Cubic HfZnCuAl from first principles

HfZnCuAl was modelled from HfIrCuAl (F-43m) by replacing Ir by Zn.

Our DFT code relaxed the cell in r2SCAN, with our DFT code's soft PAW datasets, plane waves to 500 eV, Gaussian smearing of 0.1 eV. A copy was also relaxed with the hybrid HSE06 (our DFT code).

Computing times, on virtual CPUs of a shared AMD EPYC server
Method | k-points | One run
r2SCAN (our DFT code) | 10×10×10 | 26 s on 1 CPU
MS0 (VASP) | 10×10×10 | not given
r2SCAN+SOC (our DFT code) | 10×10×10 | 47 s on 1 CPU
HSE06 (our DFT code) | 8×8×8 | 28 s on 4 CPUs
HISS (our DFT code) | 8×8×8 | 35 s on 4 CPUs
One run is the wall time to compute the 4-atom cell from scratch, at fixed geometry with those k-points, plus any analysis of its bands, orbitals and charges, which differs between methods.

The plasma energy is the unscreened one, from the bands' slopes on the Fermi surface, which was sampled on a fine grid of its own, and not on the k-mesh. It is not the plasmon's energy, which is shifted by transitions between bands. Among metals that have been measured, Drude fits to optical data mostly come within 10% of such values for simple and noble metals. They are up to about 40% lower for transition metals and their compounds, and lower still for strongly correlated ones. Spin-orbit coupling can matter with Hf: in tests on metals with 5d elements, it lowered the plasma energy by 5% typically and 17% at most. The resistivity is only the part that phonons cause in a perfect, ordered crystal, by the Boltzmann equation with harmonic phonons and no thermal expansion. In tests, half of 74 compounds measured 1.1 to 2 times r2SCAN's value, or 1.2 to 2.1 times PBEsol's, in part from their defects. A quarter measured more, carbides often several times as much, and a few about a third less than was computed. Spin-orbit coupling is left out, and can matter with Hf: in tests with Ta, W, Re, Ir and Pt, leaving it out put the resistivity 4 to 36% low. HSE06 tends to make a metal's bands too wide and its moments too large, so a GGA is often nearer to measurement.

Formation energy (eV/atom): r2SCAN gives −0.222, HSE06 gives −0.184
Volume per atom (Å³): r2SCAN gives 15.28, HSE06 gives 15.59
Resistivity from phonons at 300 K (mean over directions), in μΩ cm: r2SCAN gives 21.7
Drude plasma energy (mean over directions), in eV: r2SCAN gives 4.58

It has no band gap in r2SCAN. It has none in HSE06 or HISS either.

At 0 K, r2SCAN finds no imaginary vibration in a supercell of 256 atoms, though the machine-learned potential MACE-MPA-0 finds it unstable, with imaginary vibration in a supercell of 32 atoms (down to 29i cm⁻¹).

The crystal is cubic (F-43m). Its primitive cell in JSON:
{"lattice_angstrom": [[0.0, 3.1261, 3.1261], [3.1261, 0.0, 3.1261], [3.1261, 3.1261, 0.0]], "species": ["Al", "Cu", "Hf", "Zn"], "fractional": [[0.5, 0.5, 0.5], [0.25, 0.25, 0.25], [0.0, 0.0, 0.0], [0.75, 0.75, 0.75]]}